Relaxed structures: Sn2Si4CGe5

In Sn2Si4CGe5, every Sn atom was replaced by Zr, Hf or Pb. Each began in the structure of Sn2Si4CGe5, and the atoms and the lattice relaxed within its symmetry.

Sn2Si4CGe5 (P3m1), unstable to distortion according to a learned potential, relaxed in PBEsol (our DFT code):
{"group": "P3m1", "cell": {"a": 3.907, "c": 19.568}, "sites": [["C", "1a", 0, 0, 0.3722], ["Ge", "1a", 0, 0, 0.8707], ["Ge", "1b", "1/3", "2/3", 0.0343], ["Ge", "1b", "1/3", "2/3", 0.5445], ["Ge", "1c", "2/3", "1/3", 0.229], ["Ge", "1c", "2/3", "1/3", 0.7068], ["Si", "1a", 0, 0, 0.9934], ["Si", "1b", "1/3", "2/3", 0.6655], ["Si", "1c", "2/3", "1/3", 0.3507], ["Si", "1c", "2/3", "1/3", 0.8295], ["Sn", "1a", 0, 0, 0.4843], ["Sn", "1b", "1/3", "2/3", 0.169]]}

Sn2Si4CGe5 (P3m1), unstable to distortion according to a learned potential, relaxed in r2SCAN (our DFT code):
{"group": "P3m1", "cell": {"a": 3.932, "c": 19.514}, "sites": [["C", "1a", 0, 0, 0.373], ["Ge", "1a", 0, 0, 0.8708], ["Ge", "1b", "1/3", "2/3", 0.0346], ["Ge", "1b", "1/3", "2/3", 0.5442], ["Ge", "1c", "2/3", "1/3", 0.2273], ["Ge", "1c", "2/3", "1/3", 0.7066], ["Si", "1a", 0, 0, 0.994], ["Si", "1b", "1/3", "2/3", 0.6656], ["Si", "1c", "2/3", "1/3", 0.3488], ["Si", "1c", "2/3", "1/3", 0.8298], ["Sn", "1a", 0, 0, 0.4855], ["Sn", "1b", "1/3", "2/3", 0.1699]]}

Sn2Si4CGe5 (P3m1), unstable to distortion according to a learned potential, relaxed in PBE (CP2K):
{"group": "P3m1", "cell": {"a": 3.977, "c": 19.798}, "sites": [["C", "1a", 0, 0, 0.3731], ["Ge", "1a", 0, 0, 0.8704], ["Ge", "1b", "1/3", "2/3", 0.0339], ["Ge", "1b", "1/3", "2/3", 0.5445], ["Ge", "1c", "2/3", "1/3", 0.2277], ["Ge", "1c", "2/3", "1/3", 0.7067], ["Si", "1a", 0, 0, 0.9933], ["Si", "1b", "1/3", "2/3", 0.6658], ["Si", "1c", "2/3", "1/3", 0.3496], ["Si", "1c", "2/3", "1/3", 0.8296], ["Sn", "1a", 0, 0, 0.4857], ["Sn", "1b", "1/3", "2/3", 0.1697]]}

Zr2Si4CGe5 (P3m1), unstable to distortion according to a learned potential, relaxed in PBEsol (our DFT code):
{"group": "P3m1", "cell": {"a": 3.491, "c": 21.962}, "sites": [["C", "1a", 0, 0, 0.3667], ["Ge", "1a", 0, 0, 0.8713], ["Ge", "1b", "1/3", "2/3", 0.0368], ["Ge", "1b", "1/3", "2/3", 0.5576], ["Ge", "1c", "2/3", "1/3", 0.2494], ["Ge", "1c", "2/3", "1/3", 0.7139], ["Si", "1a", 0, 0, 0.979], ["Si", "1b", "1/3", "2/3", 0.6638], ["Si", "1c", "2/3", "1/3", 0.3658], ["Si", "1c", "2/3", "1/3", 0.8211], ["Zr", "1a", 0, 0, 0.4643], ["Zr", "1b", "1/3", "2/3", 0.1605]]}

Hf2Si4CGe5 (P3m1), unstable to distortion according to a learned potential, relaxed in PBEsol (our DFT code):
{"group": "P3m1", "cell": {"a": 3.461, "c": 22.0}, "sites": [["C", "1a", 0, 0, 0.3672], ["Ge", "1a", 0, 0, 0.8721], ["Ge", "1b", "1/3", "2/3", 0.0391], ["Ge", "1b", "1/3", "2/3", 0.556], ["Ge", "1c", "2/3", "1/3", 0.2492], ["Ge", "1c", "2/3", "1/3", 0.7135], ["Hf", "1a", 0, 0, 0.4641], ["Hf", "1b", "1/3", "2/3", 0.161], ["Si", "1a", 0, 0, 0.9795], ["Si", "1b", "1/3", "2/3", 0.6622], ["Si", "1c", "2/3", "1/3", 0.3656], ["Si", "1c", "2/3", "1/3", 0.8206]]}

Pb2Si4CGe5 (P3m1), unstable to distortion according to a learned potential, relaxed in PBEsol (our DFT code):
{"group": "P3m1", "cell": {"a": 3.389, "c": 24.971}, "sites": [["C", "1a", 0, 0, 0.365], ["Ge", "1a", 0, 0, 0.8718], ["Ge", "1b", "1/3", "2/3", 0.0231], ["Ge", "1b", "1/3", "2/3", 0.5792], ["Ge", "1c", "2/3", "1/3", 0.2492], ["Ge", "1c", "2/3", "1/3", 0.7288], ["Pb", "1a", 0, 0, 0.4657], ["Pb", "1b", "1/3", "2/3", 0.1511], ["Si", "1a", 0, 0, 0.9669], ["Si", "1b", "1/3", "2/3", 0.6761], ["Si", "1c", "2/3", "1/3", 0.3498], ["Si", "1c", "2/3", "1/3", 0.8233]]}

Pb2Si4CGe5 (P3m1), unstable to distortion according to a learned potential, relaxed in r2SCAN (our DFT code):
{"group": "P3m1", "cell": {"a": 3.485, "c": 25.149}, "sites": [["C", "1a", 0, 0, 0.3586], ["Ge", "1a", 0, 0, 0.8734], ["Ge", "1b", "1/3", "2/3", 0.0175], ["Ge", "1b", "1/3", "2/3", 0.5945], ["Ge", "1c", "2/3", "1/3", 0.2426], ["Ge", "1c", "2/3", "1/3", 0.7354], ["Pb", "1a", 0, 0, 0.4563], ["Pb", "1b", "1/3", "2/3", 0.1427], ["Si", "1a", 0, 0, 0.9675], ["Si", "1b", "1/3", "2/3", 0.6906], ["Si", "1c", "2/3", "1/3", 0.3416], ["Si", "1c", "2/3", "1/3", 0.8295]]}

Pb2Si4CGe5 (P3m1), unstable to distortion according to a learned potential, relaxed in PBE (CP2K):
{"group": "P3m1", "cell": {"a": 3.507, "c": 25.325}, "sites": [["C", "1a", 0, 0, 0.3616], ["Ge", "1a", 0, 0, 0.8721], ["Ge", "1b", "1/3", "2/3", 0.0182], ["Ge", "1b", "1/3", "2/3", 0.5892], ["Ge", "1c", "2/3", "1/3", 0.2456], ["Ge", "1c", "2/3", "1/3", 0.7325], ["Pb", "1a", 0, 0, 0.4613], ["Pb", "1b", "1/3", "2/3", 0.1435], ["Si", "1a", 0, 0, 0.967], ["Si", "1b", "1/3", "2/3", 0.686], ["Si", "1c", "2/3", "1/3", 0.3454], ["Si", "1c", "2/3", "1/3", 0.8274]]}

Pb2Si4CGe5 (P3m1), held on the lattice of Sn2Si4CGe5, relaxed in PBEsol (our DFT code):
{"group": "P3m1", "cell": {"a": 3.907, "c": 19.568}, "sites": [["C", "1a", 0, 0, 0.3682], ["Ge", "1a", 0, 0, 0.8695], ["Ge", "1b", "1/3", "2/3", 0.0292], ["Ge", "1b", "1/3", "2/3", 0.5503], ["Ge", "1c", "2/3", "1/3", 0.2315], ["Ge", "1c", "2/3", "1/3", 0.709], ["Pb", "1a", 0, 0, 0.4846], ["Pb", "1b", "1/3", "2/3", 0.1656], ["Si", "1a", 0, 0, 0.9907], ["Si", "1b", "1/3", "2/3", 0.6696], ["Si", "1c", "2/3", "1/3", 0.3514], ["Si", "1c", "2/3", "1/3", 0.8303]]}
